Relaxed structures: TiPtAl5

One point defect at a time was put into TiPtAl5: Al vacancy (12-fold site); Al vacancy (11-fold site). The perfect cell has 28 atoms. Its lattice was held, and the atoms relaxed.

TiPtAl5 (P4/mmm), relaxed in TM (VASP):
{"group": "P4/mmm", "cell": {"a": 4.147, "c": 6.573}, "sites": [["Al", "1c", 0.5, 0.5, 0], ["Al", "4i", 0, 0.5, 0.2835], ["Pt", "1b", 0, 0, 0.5], ["Ti", "1a", 0, 0, 0]]}

A neutral Al vacancy (12-fold site) in TiPtAl5 (P4/mmm), 28-atom cell, relaxed in r2SCAN (our DFT code):
{"group": "I4/mmm", "cell": {"a": 8.319, "c": 13.208}, "sites": [["Al", "2a", 0, 0, 0], ["Al", "4c", 0, 0.5, 0], ["Al", "16n", 0, 0.2387, 0.3659], ["Al", "16n", 0, 0.2561, 0.1459], ["Pt", "8f", 0.25, 0.25, 0.25], ["Ti", "8h", 0.2368, 0.2368, 0]]}

A neutral Al vacancy (12-fold site) in TiPtAl5 (P4/mmm), 28-atom cell, relaxed in PBEsol (our DFT code):
{"group": "I4/mmm", "cell": {"a": 8.314, "c": 13.164}, "sites": [["Al", "2a", 0, 0, 0], ["Al", "4c", 0, 0.5, 0], ["Al", "16n", 0, 0.2371, 0.3677], ["Al", "16n", 0, 0.2567, 0.1463], ["Pt", "8f", 0.25, 0.25, 0.25], ["Ti", "8h", 0.2344, 0.2344, 0]]}

A neutral Al vacancy (12-fold site) in TiPtAl5 (P4/mmm), 28-atom cell, relaxed in TM (VASP):
{"group": "I4/mmm", "cell": {"a": 8.294, "c": 13.146}, "sites": [["Al", "2b", 0, 0, 0.5], ["Al", "4c", 0, 0.5, 0], ["Al", "16n", 0, 0.2376, 0.1331], ["Al", "16n", 0, 0.2566, 0.3539], ["Pt", "8f", 0.25, 0.25, 0.25], ["Ti", "8h", 0.2357, 0.2357, 0.5]]}

A neutral Al vacancy (11-fold site) in TiPtAl5 (P4/mmm), 28-atom cell, relaxed in r2SCAN (our DFT code):
27
Lattice="0 8.3191 0 -8.3191 0 0 4.1595 4.1595 6.6042" pbc="T T T"
Al -6.289 2.08 0.026
Al -2.03 2.08 0.026
Ti -4.16 4.233 0.007
Ti -4.16 8.246 0.007
Al -4.16 2.08 1.839
Al -6.289 4.085 1.894
Al -2.03 4.085 1.894
Al -4.16 6.239 1.894
Al 0 6.239 1.879
Al -6.289 8.393 1.894
Al -2.03 8.393 1.894
Pt -4.16 4.161 3.289
Pt 0 4.227 3.331
Pt -4.16 8.317 3.289
Pt 0 8.252 3.331
Al 0 10.399 4.574
Al -2.075 4.164 4.717
Al 2.075 4.164 4.717
Al -2.075 8.314 4.717
Al 2.075 8.314 4.717
Al -4.16 10.399 4.696
Al -4.16 6.239 4.767
Al 0 6.239 4.791
Ti -4.16 8.386 6.601
Al -2.07 10.399 6.6
Al 2.07 10.399 6.6
Ti -4.16 12.412 6.601

A neutral Al vacancy (11-fold site) in TiPtAl5 (P4/mmm), 28-atom cell, relaxed in PBEsol (our DFT code):
27
Lattice="0 8.3139 0 -8.3139 0 0 4.1569 4.1569 6.5819" pbc="T T T"
Al -6.3 2.078 0.033
Al -2.014 2.078 0.033
Ti -4.157 4.242 0.004
Ti -4.157 8.229 0.004
Al -4.157 2.078 1.82
Al -6.287 4.077 1.884
Al -2.027 4.077 1.884
Al -4.157 6.235 1.886
Al 0 6.235 1.871
Al -6.287 8.393 1.884
Al -2.027 8.393 1.884
Pt -4.157 4.158 3.275
Pt 0 4.226 3.321
Pt 0 8.245 3.321
Pt -4.157 8.313 3.275
Al 0 10.392 4.55
Al -2.076 4.167 4.708
Al 2.076 4.167 4.708
Al -2.076 8.303 4.708
Al 2.076 8.303 4.708
Al -4.157 10.392 4.68
Al -4.157 6.235 4.751
Al 0 6.235 4.79
Ti -4.157 8.386 6.575
Al -2.068 10.392 6.577
Al 2.068 10.392 6.577
Ti -4.157 12.398 6.575

A neutral Al vacancy (11-fold site) in TiPtAl5 (P4/mmm), 28-atom cell, relaxed in TM (VASP):
27
Lattice="0 8.2937 0 -8.2937 0 0 4.1468 4.1468 6.5728" pbc="T T T"
Al -6.272 2.073 0.028
Al -2.022 2.073 0.028
Ti -4.147 4.204 0.004
Ti 0 4.193 0
Ti -4.147 8.237 0.004
Ti 0 8.247 0
Al -4.147 2.073 1.833
Al -6.263 4.075 1.881
Al -2.031 4.075 1.881
Al -4.147 6.22 1.88
Al 0 6.22 1.865
Al -6.263 8.365 1.881
Al -2.031 8.365 1.881
Pt -4.147 4.149 3.276
Pt 0 4.199 3.303
Pt 0 8.241 3.303
Pt -4.147 8.291 3.276
Al 0 10.367 4.572
Al -2.068 4.151 4.699
Al 2.068 4.151 4.699
Al -4.147 6.22 4.739
Al -2.068 8.29 4.699
Al 2.068 8.29 4.699
Al -4.147 10.367 4.684
Al 0 6.22 4.755
Al -2.065 10.367 6.572
Al 2.065 10.367 6.572
